Relaxed structures: WN

In WN, a fraction x of the W atoms was replaced by V. Every composition used one cell of 12 atoms with 6 of these sites, and the atoms and the lattice relaxed.

VW2N3 (P-62c), relaxed in PBEsol (VASP):
{"group": "P-62c", "cell": {"a": 4.875, "c": 5.567}, "sites": [["N", "6g", 0, 0.3362, 0], ["V", "2d", "1/3", "2/3", 0.75], ["W", "2b", 0, 0, 0.25], ["W", "2c", "1/3", "2/3", 0.25]]}

VW2N3 (P-62c), relaxed in LDA (GPAW):
{"group": "P-62c", "cell": {"a": 4.837, "c": 5.515}, "sites": [["N", "6g", 0, 0.3357, 0], ["V", "2d", "1/3", "2/3", 0.75], ["W", "2b", 0, 0, 0.25], ["W", "2c", "1/3", "2/3", 0.25]]}

VWN2 (P-62m), relaxed in PBEsol (VASP):
{"group": "P-62m", "cell": {"a": 4.844, "c": 5.47}, "sites": [["N", "6i", 0, 0.3335, 0.2477], ["V", "1b", 0, 0, 0.5], ["V", "2c", "1/3", "2/3", 0], ["W", "1a", 0, 0, 0], ["W", "2d", "1/3", "2/3", 0.5]]}

VWN2 (P-62m), relaxed in LDA (GPAW):
{"group": "P-62m", "cell": {"a": 4.806, "c": 5.421}, "sites": [["N", "6i", 0, 0.3334, 0.248], ["V", "1b", 0, 0, 0.5], ["V", "2c", "1/3", "2/3", 0], ["W", "1a", 0, 0, 0], ["W", "2d", "1/3", "2/3", 0.5]]}

V5WN6 (P-62m), relaxed in PBEsol (VASP):
{"group": "P-62m", "cell": {"a": 4.752, "c": 5.312}, "sites": [["N", "6i", 0, 0.3372, 0.2473], ["V", "1a", 0, 0, 0], ["V", "2c", "1/3", "2/3", 0], ["V", "2d", "1/3", "2/3", 0.5], ["W", "1b", 0, 0, 0.5]]}

V5WN6 (P-62m), relaxed in LDA (GPAW):
{"group": "P-62m", "cell": {"a": 4.716, "c": 5.271}, "sites": [["N", "6i", 0, 0.3366, 0.2477], ["V", "1a", 0, 0, 0], ["V", "2c", "1/3", "2/3", 0], ["V", "2d", "1/3", "2/3", 0.5], ["W", "1b", 0, 0, 0.5]]}

VN (P-6m2), relaxed in LDA (GPAW):
{"group": "P-6m2", "cell": {"a": 2.693, "c": 2.603}, "sites": [["N", "1d", "1/3", "2/3", 0.5], ["V", "1a", 0, 0, 0]]}
